Relaxed structures from a DFT study of Ru on W's site in WO3 (P21/c)

They can include metastable forms and reference structures, such as a clean host or a free molecule. Learned potentials proposed many of the starting structures, and made any amorphous part.

A periodic cell (O48RuW15, charge -4), relaxed in r2SCAN:
64
Lattice="0 -10.3897 0 10.5708 0 0.0118 5.0934 -5.1948 7.7434" pbc="T T T"
O 4.048 -6.757 0.013
O 9.181 -6.738 0.018
O 3.95 -1.601 0.025
O 9.29 -1.621 0.031
O 7.689 -10.582 1.64
O 2.413 -5.383 1.646
O 5.064 -10.182 1.693
W 6.578 -9.1 1.653
O 10.332 -4.999 1.694
W 1.292 -3.907 1.653
O 2.475 -10.609 1.798
O 10.323 -10.286 1.75
Ru 1.283 -9.099 1.818
O 7.67 -5.411 1.838
O 5.022 -4.989 1.831
W 6.559 -3.901 1.79
W 9.249 -11.665 2.144
O 2.809 -7.947 2.078
O 10.661 -7.606 2.051
O 8.073 -2.81 2.125
O 5.451 -2.388 2.129
W 3.881 -11.67 2.156
O 8.053 -8.011 2.161
O 5.456 -7.598 2.192
W 3.912 -6.547 2.189
W 9.243 -6.517 2.164
O 2.783 -2.828 2.169
O 10.727 -2.455 2.206
O 6.526 -9.437 3.833
O 11.807 -9.271 3.841
O 11.81 -4.265 3.843
O 3.939 -11.392 3.935
O 9.097 -11.386 3.907
O 3.777 -6.225 3.949
O 9.259 -6.233 3.938
O 6.519 -4.106 3.935
O 10.163 -13.251 5.533
O 12.836 -12.759 5.521
W 6.45 -8.983 5.533
O 4.875 -8.061 5.533
O 7.557 -7.557 5.525
W 11.727 -3.793 5.539
O 4.843 -13.233 5.65
O 7.559 -12.708 5.65
W 11.741 -9.067 5.596
O 10.157 -8.064 5.646
O 12.814 -7.565 5.691
W 6.447 -14.248 5.766
O 10.661 -10.666 5.93
W 9.064 -11.615 6.026
W 14.463 -11.631 6.021
O 13.27 -10.191 5.972
W 9.182 -6.434 6.031
W 14.36 -6.424 6.035
O 5.358 -5.479 5.974
O 8.034 -5.012 5.987
O 5.401 -10.61 6.066
O 7.998 -10.127 6.072
O 10.7 -5.428 6.077
O 13.272 -4.958 6.085
O 6.423 -14.112 7.615
O 11.674 -13.914 7.668
O 11.67 -8.909 7.741
O 6.392 -8.723 7.669

A periodic cell (O48RuW15, charge -2, atomic moments summing to 1.8 μB), relaxed in r2SCAN:
64
Lattice="0 -10.3897 0 10.5708 0 0.0118 5.0934 -5.1948 7.7434" pbc="T T T"
O 4.025 -6.787 0.032
O 9.192 -6.781 0.032
O 3.961 -1.646 0.027
O 9.259 -1.648 0.03
O 2.472 -10.598 1.719
O 7.712 -10.569 1.665
O 10.335 -10.282 1.716
O 5.079 -10.213 1.686
Ru 1.286 -9.096 1.749
W 6.569 -9.116 1.66
O 2.434 -5.361 1.662
O 7.689 -5.362 1.75
O 5.053 -4.998 1.747
O 10.333 -5.017 1.688
W 1.278 -3.924 1.658
W 6.558 -3.885 1.69
O 2.795 -7.93 2.143
O 10.643 -7.614 2.115
O 5.419 -2.405 2.143
W 3.868 -11.683 2.18
W 9.254 -11.673 2.181
O 8.023 -7.977 2.192
O 5.441 -7.611 2.187
W 3.931 -6.534 2.209
W 9.217 -6.52 2.204
O 2.758 -2.806 2.193
O 8.044 -2.774 2.157
O 10.705 -2.466 2.207
O 6.508 -9.447 3.839
O 11.8 -9.366 3.814
O 11.79 -4.272 3.848
O 3.912 -11.374 3.928
O 9.138 -11.37 3.927
O 3.869 -6.164 3.945
O 9.201 -6.172 3.943
O 6.505 -4.175 3.909
O 12.86 -12.788 5.526
W 6.452 -9.004 5.535
W 11.756 -9.023 5.538
O 4.892 -8.039 5.543
O 7.579 -7.591 5.531
W 11.735 -3.814 5.54
O 4.881 -13.229 5.627
O 10.176 -13.237 5.551
O 7.577 -12.769 5.621
O 10.178 -8.048 5.584
O 12.854 -7.58 5.583
W 6.466 -3.823 5.636
O 10.66 -10.626 6.005
O 13.247 -10.205 5.997
O 7.981 -5.026 6.045
W 9.127 -11.606 6.058
W 14.434 -11.628 6.058
O 5.365 -10.609 6.075
O 7.971 -10.192 6.064
W 9.157 -6.437 6.062
W 14.411 -6.414 6.068
O 5.368 -5.436 6.063
O 10.664 -5.425 6.084
O 13.256 -5.001 6.075
O 6.418 -14.007 7.71
O 11.69 -13.935 7.676
O 11.686 -8.806 7.681
O 6.398 -8.744 7.675

A periodic cell (O48RuW15, atomic moments summing to 1.8 μB), relaxed in r2SCAN:
64
Lattice="0 -10.3897 0 10.5708 0 0.0118 5.0934 -5.1948 7.7434" pbc="T T T"
O 1.336 -8.744 0.02
O 9.228 -6.799 0.047
O 3.981 -1.656 0.027
O 3.965 -6.836 0.053
O 9.285 -1.598 0.078
O 2.457 -10.601 1.653
O 7.777 -10.522 1.685
O 5.082 -10.217 1.669
Ru 1.281 -9.125 1.722
W 6.551 -9.146 1.66
O 2.408 -5.393 1.68
O 7.694 -5.327 1.702
O 5.005 -5.011 1.695
O 10.307 -4.974 1.683
W 1.255 -3.959 1.656
W 6.499 -3.945 1.658
O 10.384 -10.16 1.767
O 10.702 -7.567 2.149
W 9.203 -11.769 2.22
W 3.881 -11.74 2.182
O 2.761 -8.01 2.201
O 8.023 -7.937 2.205
O 5.426 -7.604 2.176
W 3.91 -6.563 2.203
W 9.211 -6.549 2.211
O 2.78 -2.815 2.19
O 8.053 -2.767 2.193
O 5.447 -2.391 2.163
O 10.749 -2.382 2.187
O 6.495 -9.432 3.826
O 11.816 -9.414 3.824
O 6.49 -4.226 3.83
O 11.774 -4.244 3.832
O 3.889 -11.368 3.905
O 9.166 -11.36 3.931
O 3.869 -6.175 3.916
O 9.179 -6.14 3.927
O 12.889 -12.81 5.532
W 6.453 -9.003 5.527
W 11.753 -9.01 5.532
O 10.201 -8.019 5.548
O 7.6 -7.609 5.528
W 6.471 -3.834 5.532
W 11.736 -3.809 5.532
O 4.923 -13.225 5.609
O 10.194 -13.21 5.564
O 7.598 -12.809 5.567
O 4.909 -8.012 5.567
O 12.889 -7.602 5.578
O 13.231 -10.226 6.037
W 9.132 -11.607 6.089
W 14.423 -11.616 6.078
O 5.35 -10.597 6.06
O 10.636 -10.599 6.064
O 7.949 -10.224 6.059
W 9.146 -6.425 6.068
W 14.421 -6.411 6.103
O 5.361 -5.404 6.07
O 10.643 -5.403 6.077
O 7.949 -5.033 6.067
O 13.242 -5.027 6.066
O 11.701 -13.943 7.691
O 6.412 -8.758 7.688
O 11.666 -8.77 7.684

A periodic cell (O48RuW15, charge +2), relaxed in r2SCAN:
64
Lattice="0 -10.3897 0 10.5708 0 0.0118 5.0934 -5.1948 7.7434" pbc="T T T"
O 1.302 -8.729 0.051
O 3.95 -6.828 0.067
O 9.317 -6.822 0.096
O 3.958 -1.564 0.092
O 9.259 -1.581 0.096
O 7.725 -10.577 1.71
O 2.35 -10.449 1.749
O 5.01 -10.152 1.701
O 10.348 -10.117 1.732
W 6.559 -9.173 1.676
Ru 1.188 -9.075 1.726
O 7.677 -5.398 1.724
O 2.463 -5.342 1.718
O 5.013 -4.986 1.669
O 10.342 -5.012 1.712
W 1.28 -3.973 1.67
W 6.457 -3.931 1.679
W 9.171 -11.837 2.22
W 3.944 -11.729 2.222
O 2.774 -8.008 2.179
O 8.129 -8.005 2.192
O 5.502 -7.55 2.163
O 10.819 -7.618 2.187
W 3.94 -6.606 2.205
W 9.102 -6.47 2.184
O 8.078 -2.853 2.23
O 2.771 -2.709 2.182
O 5.482 -2.358 2.203
O 10.763 -2.34 2.154
O 6.497 -9.39 3.822
O 11.769 -9.421 3.845
O 6.473 -4.253 3.796
O 11.784 -4.182 3.824
O 9.172 -11.374 3.916
O 3.882 -11.333 3.925
O 3.9 -6.206 3.91
O 9.179 -6.168 3.908
W 6.462 -8.983 5.532
W 6.465 -3.841 5.489
W 11.741 -3.784 5.536
O 4.932 -13.215 5.606
O 10.201 -13.196 5.585
O 7.594 -12.822 5.557
O 12.906 -12.8 5.577
W 11.751 -9.013 5.554
O 4.92 -8.002 5.599
O 10.21 -7.997 5.618
O 7.614 -7.597 5.56
O 12.903 -7.624 5.57
O 7.944 -10.228 6.049
O 13.234 -5.039 6.046
W 9.127 -11.6 6.097
W 14.44 -11.607 6.12
O 5.355 -10.59 6.055
O 10.627 -10.586 6.091
O 13.23 -10.237 6.097
W 9.149 -6.41 6.11
W 14.415 -6.406 6.112
O 5.355 -5.383 6.089
O 10.632 -5.385 6.067
O 7.934 -5.021 6.061
O 11.716 -13.975 7.714
O 6.423 -8.78 7.705
O 11.692 -8.754 7.724

A periodic cell (O48RuW15, charge -3, atomic moments summing to 0.9 μB), relaxed in r2SCAN:
64
Lattice="0 -10.3897 0 10.5708 0 0.0118 5.0934 -5.1948 7.7434" pbc="T T T"
O 4.056 -6.76 0.034
O 9.174 -6.736 0.015
O 3.964 -1.617 0.023
O 9.291 -1.624 0.038
O 7.699 -10.579 1.655
O 5.067 -10.19 1.7
W 6.577 -9.106 1.659
O 2.407 -5.388 1.651
O 10.321 -4.989 1.7
W 1.289 -3.913 1.659
W 6.549 -3.896 1.747
O 2.473 -10.628 1.751
O 10.323 -10.272 1.756
Ru 1.273 -9.102 1.774
O 7.667 -5.39 1.823
O 5.021 -4.993 1.812
O 10.654 -7.593 2.035
O 2.8 -7.957 2.082
O 8.072 -2.793 2.131
O 5.451 -2.398 2.125
W 3.871 -11.673 2.157
W 9.243 -11.675 2.181
O 8.042 -7.995 2.162
O 5.449 -7.601 2.199
W 3.917 -6.543 2.198
W 9.237 -6.513 2.168
O 2.783 -2.834 2.173
O 10.724 -2.449 2.219
O 6.526 -9.437 3.84
O 11.802 -9.297 3.821
O 11.804 -4.264 3.848
O 3.926 -11.39 3.926
O 9.103 -11.374 3.927
O 3.79 -6.212 3.94
O 9.249 -6.229 3.935
O 6.517 -4.11 3.935
O 10.163 -13.243 5.542
O 12.839 -12.767 5.526
W 6.442 -8.984 5.538
O 4.874 -8.053 5.533
O 7.564 -7.572 5.536
W 11.725 -3.794 5.544
O 4.854 -13.232 5.639
W 11.757 -9.058 5.572
O 10.168 -8.066 5.628
O 7.572 -12.729 5.666
O 12.825 -7.567 5.659
W 6.47 -3.842 5.725
O 10.67 -10.65 5.95
W 14.462 -11.638 6.024
O 13.266 -10.191 5.961
W 9.184 -6.443 6.036
O 5.361 -5.471 5.988
O 8.021 -5.024 5.988
W 9.09 -11.604 6.053
O 5.393 -10.611 6.065
O 7.994 -10.15 6.083
W 14.377 -6.416 6.061
O 10.692 -5.429 6.077
O 13.271 -4.97 6.091
O 6.415 -14.091 7.635
O 11.674 -13.924 7.676
O 11.673 -8.884 7.717
O 6.386 -8.73 7.677

A periodic cell (O48RuW15, charge -1, atomic moments summing to 2.8 μB), relaxed in r2SCAN:
64
Lattice="0 -10.3897 0 10.5708 0 0.0118 5.0934 -5.1948 7.7434" pbc="T T T"
O 4.029 -6.78 0.044
O 9.207 -6.785 0.042
O 3.969 -1.64 0.035
O 9.263 -1.637 0.039
O 2.441 -10.598 1.703
O 7.703 -10.572 1.668
O 5.046 -10.191 1.688
O 10.317 -10.232 1.709
W 6.556 -9.138 1.662
O 2.43 -5.365 1.669
O 10.32 -5.002 1.695
W 1.266 -3.948 1.658
W 6.557 -3.901 1.693
Ru 1.281 -9.118 1.752
O 7.695 -5.369 1.753
O 5.043 -4.987 1.757
O 2.798 -7.954 2.132
O 10.69 -7.594 2.12
O 5.438 -2.384 2.146
W 3.882 -11.711 2.183
W 9.252 -11.697 2.183
O 8.043 -7.985 2.187
O 5.457 -7.592 2.197
W 3.942 -6.543 2.205
W 9.209 -6.541 2.203
O 2.768 -2.799 2.185
O 8.058 -2.775 2.155
O 10.729 -2.423 2.198
O 6.503 -9.442 3.83
O 11.799 -9.38 3.815
O 11.786 -4.254 3.838
O 3.908 -11.377 3.918
O 9.134 -11.371 3.916
O 3.859 -6.17 3.932
O 9.197 -6.179 3.932
O 6.509 -4.172 3.892
O 12.866 -12.793 5.534
W 6.446 -9 5.529
W 11.761 -9.029 5.536
O 4.896 -8.029 5.543
O 7.585 -7.599 5.535
W 11.729 -3.806 5.534
O 4.891 -13.224 5.623
O 10.178 -13.228 5.553
O 7.583 -12.777 5.622
O 10.187 -8.041 5.588
O 12.861 -7.59 5.585
W 6.472 -3.828 5.618
O 10.653 -10.619 6.004
O 13.243 -10.215 6.003
O 7.97 -5.035 6.042
W 9.123 -11.601 6.07
W 14.438 -11.632 6.069
O 5.361 -10.603 6.07
O 7.963 -10.198 6.063
W 9.159 -6.442 6.068
W 14.405 -6.409 6.075
O 5.358 -5.425 6.056
O 10.654 -5.416 6.077
O 13.244 -5.007 6.073
O 6.416 -14 7.718
O 11.683 -13.939 7.689
O 6.396 -8.753 7.684
O 11.687 -8.811 7.695

A periodic cell (O48RuW15, charge +1, atomic moments summing to 0.9 μB), relaxed in r2SCAN:
64
Lattice="0 -10.3897 0 10.5708 0 0.0118 5.0934 -5.1948 7.7434" pbc="T T T"
O 1.341 -8.706 0.048
O 3.947 -6.818 0.041
O 9.285 -6.834 0.052
O 3.956 -1.608 0.052
O 9.273 -1.568 0.073
W 6.546 -4.015 1.629
O 2.345 -10.569 1.697
O 7.738 -10.535 1.703
O 5.021 -10.191 1.66
Ru 1.273 -9.134 1.693
W 6.512 -9.138 1.657
O 2.425 -5.369 1.702
O 7.715 -5.384 1.651
O 5.024 -4.997 1.665
O 10.316 -4.999 1.677
W 1.234 -3.949 1.653
O 10.354 -10.128 1.755
O 5.458 -7.57 2.141
W 3.972 -11.801 2.197
W 9.168 -11.777 2.202
O 2.796 -8.028 2.175
O 8.06 -7.967 2.194
O 10.764 -7.59 2.191
W 3.897 -6.561 2.187
W 9.232 -6.589 2.206
O 2.786 -2.784 2.172
O 8.065 -2.8 2.187
O 5.484 -2.39 2.188
O 10.747 -2.366 2.152
O 6.47 -9.407 3.813
O 11.805 -9.4 3.815
O 6.507 -4.261 3.775
O 11.764 -4.212 3.819
O 3.886 -11.363 3.897
O 9.167 -11.362 3.912
O 3.885 -6.183 3.901
O 9.179 -6.157 3.908
O 7.598 -12.814 5.53
O 12.896 -12.808 5.543
W 6.443 -8.988 5.516
W 11.765 -9.007 5.531
O 7.6 -7.599 5.53
W 6.484 -3.843 5.464
W 11.725 -3.793 5.522
O 4.942 -13.221 5.578
O 10.191 -13.198 5.563
O 4.906 -7.999 5.576
O 10.205 -8.002 5.577
O 12.897 -7.604 5.561
O 5.346 -10.591 6.046
O 7.938 -10.219 6.036
O 13.227 -10.237 6.049
O 13.231 -5.027 6.042
W 9.124 -11.59 6.075
W 14.432 -11.623 6.081
O 10.628 -10.585 6.053
W 9.144 -6.427 6.074
W 14.42 -6.39 6.095
O 5.36 -5.376 6.064
O 10.625 -5.391 6.065
O 7.933 -5.02 6.062
O 11.693 -13.957 7.689
O 6.411 -8.766 7.684
O 11.692 -8.766 7.677

A periodic cell (O120RuW39, charge -4), relaxed in r2SCAN:
160
Lattice="5.0934 -10.3897 7.7434 -10.3788 -5.1948 -7.7494 5.4774 -10.3897 -7.7316" pbc="T T T"
Ru -3.619 -14.276 -13.615
O -3.672 -14.478 -11.592
O -1.006 -16.587 -11.529
O -6.298 -11.38 -11.532
O 0.002 -18.413 -9.878
O -2.612 -17.968 -9.933
W -3.739 -14.189 -9.857
W 1.528 -14.192 -9.914
O -0.009 -13.214 -9.893
O -5.29 -13.203 -9.815
O -2.609 -12.755 -9.796
W -1.061 -21.981 -9.402
O -2.228 -20.553 -9.428
W -1.064 -16.791 -9.415
O -4.806 -15.809 -9.436
O 0.472 -15.812 -9.413
O -2.205 -15.372 -9.422
W -6.352 -11.597 -9.406
W -1.068 -11.58 -9.397
O -4.814 -10.602 -9.408
O -7.51 -10.173 -9.431
O -2.199 -10.159 -9.42
O 1.528 -19.138 -7.771
O 1.494 -13.967 -7.78
O -3.765 -8.75 -7.788
O -1.164 -22.344 -7.687
O -1.143 -17.182 -7.698
O -6.443 -11.975 -7.688
O -1.109 -11.957 -7.678
O 4.149 -11.99 -7.677
O -6.433 -6.814 -7.684
O -3.782 -14.022 -7.64
W 1.469 -19.51 -6.052
O -5.352 -10.186 -6.059
W -3.884 -9.072 -6.056
W 1.467 -9.107 -6.06
O 2.613 -20.954 -6.021
O -0.05 -20.565 -6.028
O 2.585 -15.789 -6.017
O -0.069 -15.384 -5.996
O 5.206 -15.402 -6.047
W 1.505 -14.263 -6.04
O 2.588 -10.573 -6.028
O -2.67 -10.538 -5.995
O -0.054 -10.156 -6.018
O -5.321 -5.017 -6.034
O -2.685 -15.778 -5.922
W -3.84 -14.342 -5.875
O 5.233 -10.254 -5.942
O -7.932 -5.416 -5.949
O 2.999 -23.53 -5.604
O 0.29 -23.172 -5.607
O -2.308 -18.351 -5.561
O 0.366 -17.982 -5.565
O 2.938 -13.198 -5.572
O 0.322 -12.775 -5.573
O 5.61 -12.837 -5.553
W 4.167 -11.632 -5.554
O -7.61 -8.027 -5.551
O 2.948 -7.971 -5.569
O -4.92 -7.609 -5.575
O 0.347 -7.564 -5.561
W -6.558 -6.491 -5.555
W -1.141 -22.114 -5.535
O 2.978 -18.373 -5.527
W -1.132 -16.885 -5.518
W 4.106 -16.905 -5.518
O -2.314 -13.131 -5.514
O -4.959 -12.744 -5.534
W -6.475 -11.719 -5.528
W -1.197 -11.685 -5.518
O -2.308 -7.956 -5.534
W -1.174 -6.518 -5.518
O 1.406 -19.799 -3.89
O 1.399 -14.598 -3.882
O 6.67 -14.622 -3.886
O -3.888 -9.41 -3.893
O 1.414 -9.384 -3.902
O -3.877 -4.211 -3.895
O 4.054 -21.775 -3.78
O -1.159 -16.59 -3.783
O 4.075 -16.538 -3.796
O -3.876 -14.51 -3.821
O 4.049 -11.394 -3.79
O -6.524 -11.308 -3.812
O -1.185 -11.32 -3.79
O -1.208 -6.141 -3.796
W 1.346 -19.386 -2.18
W 6.636 -19.385 -2.18
O -0.192 -18.417 -2.152
O 5.089 -18.4 -2.161
O -2.801 -17.967 -2.172
O 2.488 -17.966 -2.177
O 7.763 -17.957 -2.159
W 1.338 -14.193 -2.174
W 6.64 -14.197 -2.181
O -5.519 -13.164 -2.152
O -0.193 -13.203 -2.153
W -3.933 -8.993 -2.189
W 1.343 -9 -2.189
O -0.194 -8.004 -2.17
O -2.8 -7.572 -2.192
O 2.49 -7.581 -2.159
W 1.355 -3.799 -2.182
O -0.206 -2.833 -2.152
O -2.812 -2.399 -2.159
O 5.089 -13.214 -2.149
O 2.481 -12.787 -2.144
O -2.773 -12.712 -2.122
W -3.945 -14.13 -1.956
O 5.576 -20.988 -1.676
O 8.163 -20.57 -1.679
W -1.252 -16.783 -1.655
O -5.025 -15.831 -1.725
O 5.557 -15.804 -1.656
O -2.363 -15.381 -1.711
O 2.881 -15.381 -1.67
W -1.263 -11.579 -1.661
W 4.032 -11.596 -1.677
O -5.005 -10.593 -1.664
O 0.303 -10.593 -1.689
O 2.889 -10.178 -1.698
O -2.384 -10.145 -1.667
W -1.258 -6.396 -1.654
O 0.274 -5.411 -1.659
O -2.409 -4.991 -1.669
W 4.026 -16.792 -1.647
O 0.296 -15.814 -1.65
O -3.971 -14.037 -0.119
O 6.597 -19.141 -0.042
O 1.302 -13.961 -0.036
O 6.606 -13.941 -0.037
O 3.969 -11.974 0.047
O 1.311 -8.756 -0.04
O -1.337 -6.827 0.048
O 1.308 -3.559 -0.039
O 3.96 -17.199 0.061
O -1.273 -11.949 0.06
O 2.429 -15.759 1.715
O 7.685 -15.749 1.734
O 5.04 -15.357 1.716
W 1.247 -14.324 1.687
W 6.573 -14.312 1.686
O 2.404 -10.57 1.71
O -0.246 -10.162 1.736
W 1.253 -9.128 1.683
O 2.387 -5.395 1.708
W 1.253 -3.926 1.682
O 5 -10.175 1.801
O 2.782 -13.181 2.174
O 0.175 -12.794 2.185
O 5.44 -12.763 2.192
W -1.374 -11.746 2.206
W 3.916 -11.735 2.219
O 2.776 -7.975 2.209
O 0.155 -7.579 2.182
O 1.223 -9.393 3.842
O 6.491 -14.585 3.851
O 3.827 -11.397 3.943
W 3.839 -11.599 6.076

A periodic cell (O120RuW39, charge -2, atomic moments summing to 1.8 μB), relaxed in r2SCAN:
160
Lattice="5.0934 -10.3897 7.7434 -10.3788 -5.1948 -7.7494 5.4774 -10.3897 -7.7316" pbc="T T T"
Ru -3.614 -14.269 -13.727
O -3.683 -14.572 -11.677
O -1.024 -16.559 -11.571
O -6.312 -11.349 -11.56
W -3.742 -14.189 -9.959
O 0.004 -18.398 -9.9
O -2.599 -17.978 -9.95
W 1.54 -14.191 -9.945
O -5.275 -13.198 -9.923
O 0.005 -13.203 -9.913
O -2.596 -12.78 -9.926
O -4.808 -15.795 -9.455
O -2.215 -15.375 -9.461
O -2.211 -10.181 -9.456
W -1.067 -21.976 -9.403
O -2.223 -20.57 -9.439
W -1.065 -16.786 -9.424
O 0.468 -15.803 -9.446
W -6.349 -11.59 -9.419
W -1.065 -11.589 -9.414
O -4.816 -10.6 -9.429
O -7.504 -10.185 -9.439
O 1.523 -19.142 -7.786
O -3.775 -13.967 -7.791
O 1.503 -13.966 -7.804
O -3.77 -8.758 -7.811
O -1.157 -22.369 -7.695
O -1.136 -17.162 -7.71
O -6.422 -12.012 -7.715
O -1.159 -11.983 -7.706
O 4.125 -12.03 -7.7
O -6.404 -6.841 -7.709
W 1.467 -19.53 -6.071
O 5.218 -15.407 -6.071
W -3.836 -14.324 -6.068
W 1.512 -14.278 -6.069
O -5.355 -10.191 -6.079
W -3.89 -9.084 -6.082
W 1.461 -9.132 -6.077
O -7.923 -5.42 -6.056
O -5.312 -5.008 -6.067
O 2.622 -20.948 -6.037
O -0.052 -20.567 -6.049
O 2.6 -15.775 -6.042
O -2.672 -15.726 -6.01
O -0.056 -15.373 -6.015
O 2.589 -10.571 -6.038
O -2.671 -10.52 -6.011
O 5.222 -10.252 -6.049
O -0.068 -10.165 -6.041
O 3.007 -23.532 -5.581
O 0.3 -23.165 -5.588
O -2.319 -18.314 -5.583
O 0.359 -17.973 -5.568
O 2.928 -13.167 -5.587
O -4.945 -12.767 -5.576
O 0.301 -12.777 -5.602
O 5.614 -12.843 -5.561
W 4.18 -11.647 -5.562
O -7.604 -8.033 -5.553
O 2.933 -7.956 -5.566
O -2.318 -7.941 -5.551
O -4.926 -7.594 -5.605
O 0.348 -7.568 -5.577
W -6.558 -6.506 -5.572
W -1.156 -22.122 -5.54
O 2.969 -18.363 -5.543
W -1.125 -16.892 -5.529
W 4.116 -16.923 -5.533
O -2.36 -13.125 -5.544
W -6.469 -11.733 -5.541
W -1.2 -11.701 -5.531
W -1.167 -6.536 -5.532
O 1.405 -19.798 -3.914
O -3.889 -14.577 -3.854
O 1.403 -14.592 -3.902
O 6.675 -14.632 -3.901
O -3.9 -9.407 -3.913
O 1.398 -9.397 -3.917
O -3.875 -4.211 -3.922
O 4.09 -21.747 -3.813
O -1.195 -16.551 -3.802
O 4.084 -16.543 -3.816
O -1.205 -11.351 -3.804
O 4.082 -11.359 -3.823
O -6.494 -11.343 -3.825
O -1.198 -6.145 -3.814
W 1.352 -19.382 -2.205
W 6.635 -19.385 -2.199
O -0.183 -18.398 -2.19
O 5.102 -18.392 -2.175
O -2.786 -17.977 -2.191
O 2.502 -17.975 -2.193
O 7.788 -17.98 -2.184
W 1.35 -14.184 -2.198
W 6.632 -14.19 -2.203
O -0.184 -13.197 -2.171
O 5.094 -13.203 -2.178
O 2.499 -12.778 -2.176
W -3.936 -8.993 -2.21
W 1.351 -8.992 -2.209
O -0.182 -8.002 -2.18
O -2.785 -7.59 -2.208
O 2.501 -7.586 -2.193
W 1.354 -3.796 -2.207
O -0.185 -2.812 -2.181
O -2.789 -2.4 -2.206
W -3.937 -14.183 -2.137
O -5.475 -13.19 -2.144
O -2.779 -12.778 -2.147
O 5.563 -20.99 -1.678
O 8.155 -20.584 -1.683
W -1.247 -16.788 -1.667
W 4.03 -16.785 -1.661
O -5.021 -15.8 -1.658
O 0.282 -15.795 -1.67
O 5.56 -15.795 -1.666
O -2.403 -15.393 -1.672
O 2.88 -15.381 -1.693
W -1.252 -11.586 -1.667
W 4.033 -11.591 -1.677
O -5.013 -10.595 -1.679
O 0.284 -10.592 -1.688
O -2.408 -10.183 -1.694
O 2.885 -10.182 -1.708
W -1.255 -6.396 -1.672
O 0.275 -5.404 -1.679
O -2.412 -4.996 -1.694
O 6.598 -19.151 -0.054
O 1.325 -13.947 -0.052
O 6.603 -13.93 -0.059
O 1.332 -8.75 -0.056
O 1.322 -3.566 -0.052
O 3.961 -17.194 0.045
O -3.959 -13.956 -0.017
O -1.292 -11.977 0.046
O 3.978 -11.974 0.039
O -1.334 -6.826 0.029
O 2.451 -15.734 1.695
O 7.711 -15.729 1.692
O 5.052 -15.352 1.696
W 1.251 -14.339 1.663
W 6.567 -14.315 1.66
O 2.423 -10.557 1.697
O -0.247 -10.169 1.679
O 5.026 -10.158 1.716
W 1.261 -9.138 1.66
O 2.403 -5.403 1.692
W 1.255 -3.944 1.664
O 2.796 -13.155 2.189
O 0.198 -12.776 2.17
O 5.457 -12.749 2.178
W -1.348 -11.747 2.197
W 3.929 -11.74 2.216
O 2.774 -7.975 2.202
O 0.159 -7.585 2.164
O 6.507 -14.588 3.829
O 1.21 -9.407 3.826
O 3.883 -11.347 3.933
W 3.833 -11.597 6.075
